Relaxed structures: CuGaTe2

In CuGaTe2, one Cu atom in 8 was replaced by Fe, Sn or Pt. All runs used one cell of 32 atoms, in which the atoms and the lattice relaxed.

Fe substituting for Cu in CuGaTe2 (I-42d), 1 in 8, spin-polarized, relaxed in r2SCAN:
{"group": "I-4", "cell": {"a": 8.547, "c": 24.05}, "sites": [["Cu", "2a", 0, 0, 0], ["Cu", "2c", 0, 0.5, 0.25], ["Cu", "2d", 0, 0.5, 0.75], ["Cu", "8g", 0.2484, 0.7498, 0.8747], ["Fe", "2b", 0, 0, 0.5], ["Ga", "4e", 0, 0, 0.2503], ["Ga", "4f", 0, 0.5, 0.5003], ["Ga", "8g", 0.2492, 0.7505, 0.1255], ["Te", "8g", 0.005, 0.7559, 0.9374], ["Te", "8g", 0.0055, 0.2558, 0.6876], ["Te", "8g", 0.0059, 0.754, 0.4368], ["Te", "8g", 0.0064, 0.2551, 0.1878]]}

Fe substituting for Cu in CuGaTe2 (I-42d), 1 in 8, spin-polarized, relaxed in PBEsol:
{"group": "I-4", "cell": {"a": 8.477, "c": 23.884}, "sites": [["Cu", "2a", 0, 0, 0], ["Cu", "2c", 0, 0.5, 0.25], ["Cu", "2d", 0, 0.5, 0.75], ["Cu", "8g", 0.2489, 0.7491, 0.8749], ["Fe", "2b", 0, 0, 0.5], ["Ga", "4e", 0, 0, 0.2498], ["Ga", "4f", 0, 0.5, 0.5003], ["Ga", "8g", 0.2494, 0.2501, 0.3747], ["Te", "8g", 0.0063, 0.7575, 0.9374], ["Te", "8g", 0.0073, 0.2571, 0.6878], ["Te", "8g", 0.0082, 0.2576, 0.1874], ["Te", "8g", 0.0084, 0.7591, 0.4377]]}

Fe substituting for Cu in CuGaTe2 (I-42d), 1 in 8, spin-polarized, relaxed in HISS:
{"group": "I-4", "cell": {"a": 8.558, "c": 23.948}, "sites": [["Cu", "2a", 0, 0, 0], ["Cu", "2c", 0, 0.5, 0.25], ["Cu", "2d", 0, 0.5, 0.75], ["Cu", "8g", 0.2484, 0.7503, 0.8746], ["Fe", "2b", 0, 0, 0.5], ["Ga", "4e", 0, 0, 0.2506], ["Ga", "4f", 0, 0.5, 0.5001], ["Ga", "8g", 0.2489, 0.2489, 0.8745], ["Te", "8g", 0.0019, 0.2525, 0.6874], ["Te", "8g", 0.0019, 0.7523, 0.9375], ["Te", "8g", 0.002, 0.7488, 0.4363], ["Te", "8g", 0.0025, 0.2513, 0.188]]}

Fe substituting for Cu in CuGaTe2 (I-42d), 1 in 8, spin-polarized, relaxed in HSE06:
{"group": "I-4", "cell": {"a": 8.591, "c": 24.093}, "sites": [["Cu", "2a", 0, 0, 0], ["Cu", "2c", 0, 0.5, 0.25], ["Cu", "2d", 0, 0.5, 0.75], ["Cu", "8g", 0.2485, 0.7501, 0.8747], ["Fe", "2b", 0, 0, 0.5], ["Ga", "4e", 0, 0, 0.2504], ["Ga", "4f", 0, 0.5, 0.5002], ["Ga", "8g", 0.2491, 0.7508, 0.1255], ["Te", "8g", 0.003, 0.7536, 0.9375], ["Te", "8g", 0.0031, 0.2536, 0.6875], ["Te", "8g", 0.0034, 0.7509, 0.4366], ["Te", "8g", 0.0038, 0.2527, 0.1879]]}

Sn substituting for Cu in CuGaTe2 (I-42d), 1 in 8, relaxed in r2SCAN:
32
Lattice="6.1564 5.9633 0.1389 -6.1756 5.9851 -0.1571 0.2892 5.9528 12.2845" pbc="T T T"
Cu 6.074 5.989 0.142
Te 4.112 7.302 1.234
Te 1.278 4.443 1.402
Te -1.478 7.568 1.504
Te 1.402 10.593 1.597
Sn 0.005 2.311 3.038
Ga -2.961 5.959 3.004
Cu 0.026 8.992 3.084
Ga 2.933 5.804 3.188
Te -1.401 4.439 4.604
Te 1.577 7.642 4.636
Te -1.294 10.594 4.602
Te -3.996 7.451 4.935
Ga 0.196 6.028 6.184
Cu 3.229 8.9 6.194
Cu -2.593 9.174 6.28
Ga 0.328 11.875 6.276
Te -4.392 10.505 7.56
Te -1.423 13.446 7.561
Te -1.339 7.507 7.78
Te 1.913 10.405 7.845
Cu -2.881 11.962 9.073
Ga 0.115 14.924 9.118
Ga 0.294 8.928 9.307
Cu 3.312 11.944 9.36
Te -1.356 10.57 10.619
Te 1.641 13.417 10.677
Te 1.805 7.351 10.822
Te 4.857 10.512 10.862
Ga -3.065 9.112 12.019
Cu 0.117 11.978 12.194
Ga 3.325 8.917 12.337

Sn substituting for Cu in CuGaTe2 (I-42d), 1 in 8, relaxed in PBEsol:
32
Lattice="6.0217 5.9915 0.1669 -6.0646 6.0345 -0.0251 0.1709 6.1552 12.2421" pbc="T T T"
Ga 2.973 2.971 0.09
Cu -0.091 5.963 0.107
Te 4.094 7.071 1.132
Te 1.221 4.344 1.617
Te -1.369 7.627 1.575
Te 1.432 10.594 1.687
Ga -2.975 6.146 3.038
Ga 2.826 5.917 3.201
Cu -0.009 9.095 3.157
Sn -0.463 2.454 3.289
Te -1.349 10.672 4.649
Te 1.593 7.816 4.666
Te -1.45 4.814 4.776
Te -4.127 7.716 4.867
Cu 3.125 9.139 6.224
Ga 0.194 6.29 6.299
Cu -2.717 9.323 6.298
Ga 0.19 12.094 6.31
Te -1.522 13.628 7.644
Te -4.352 10.673 7.709
Te -1.438 7.727 7.808
Te 1.779 10.611 7.834
Cu -2.902 12.156 9.192
Ga 0.008 15.074 9.238
Ga 0.165 9.165 9.334
Cu 3.135 12.139 9.358
Te -1.385 10.802 10.73
Te 1.701 7.54 10.756
Te 4.67 10.682 10.795
Te 1.525 13.538 10.765
Ga 2.979 15.223 12.229
Cu 0.19 18.049 12.274

Sn substituting for Cu in CuGaTe2 (I-42d), 1 in 8, relaxed in HSE06:
32
Lattice="6.1831 5.9904 0.1337 -6.2066 6.0166 -0.1492 0.2751 5.9846 12.2968" pbc="T T T"
Cu 6.115 6.01 0.148
Te 4.123 7.328 1.238
Te 1.302 4.436 1.414
Te -1.515 7.597 1.495
Te 1.457 10.64 1.608
Sn -0.02 2.341 3.05
Ga -2.975 6.003 3.012
Cu 0.007 9.041 3.08
Ga 2.936 5.837 3.206
Te -1.417 4.491 4.604
Te 1.557 7.668 4.646
Te -1.294 10.679 4.606
Te -4.032 7.47 4.933
Ga 0.172 6.072 6.189
Cu 3.233 8.944 6.203
Cu -2.615 9.235 6.278
Ga 0.33 11.928 6.286
Te -4.469 10.56 7.554
Te -1.399 13.515 7.57
Te -1.349 7.544 7.787
Te 1.891 10.456 7.864
Cu -2.909 12.023 9.063
Ga 0.099 15.006 9.139
Ga 0.278 8.968 9.31
Cu 3.308 12.011 9.388
Te -1.377 10.596 10.619
Te 1.632 13.52 10.701
Te 1.797 7.401 10.818
Te 4.862 10.538 10.884
Ga -3.069 9.155 12.042
Cu 0.105 12.022 12.207
Ga 3.313 8.951 12.34

Pt substituting for Cu in CuGaTe2 (I-42d), 1 in 8, relaxed in r2SCAN:
{"group": "I-4", "cell": {"a": 8.517, "c": 24.2}, "sites": [["Cu", "2a", 0, 0, 0], ["Cu", "2c", 0, 0.5, 0.25], ["Cu", "2d", 0, 0.5, 0.75], ["Cu", "8g", 0.246, 0.7512, 0.8741], ["Ga", "4e", 0, 0, 0.2512], ["Ga", "4f", 0, 0.5, 0.0007], ["Ga", "8g", 0.2486, 0.2512, 0.3751], ["Pt", "2b", 0, 0, 0.5], ["Te", "8g", 0.004, 0.7555, 0.9378], ["Te", "8g", 0.0051, 0.2568, 0.6871], ["Te", "8g", 0.0058, 0.2543, 0.1884], ["Te", "8g", 0.0101, 0.7551, 0.4359]]}

Pt substituting for Cu in CuGaTe2 (I-42d), 1 in 8, relaxed in PBEsol:
{"group": "I-4", "cell": {"a": 8.455, "c": 24.073}, "sites": [["Cu", "2a", 0, 0, 0], ["Cu", "2c", 0, 0.5, 0.25], ["Cu", "2d", 0, 0.5, 0.75], ["Cu", "8g", 0.2449, 0.7514, 0.8739], ["Ga", "4e", 0, 0, 0.2515], ["Ga", "4f", 0, 0.5, 0.0008], ["Ga", "8g", 0.2483, 0.7485, 0.1249], ["Pt", "2b", 0, 0, 0.5], ["Te", "8g", 0.0055, 0.7572, 0.9379], ["Te", "8g", 0.0065, 0.2587, 0.6869], ["Te", "8g", 0.0075, 0.2557, 0.1886], ["Te", "8g", 0.0123, 0.756, 0.4357]]}
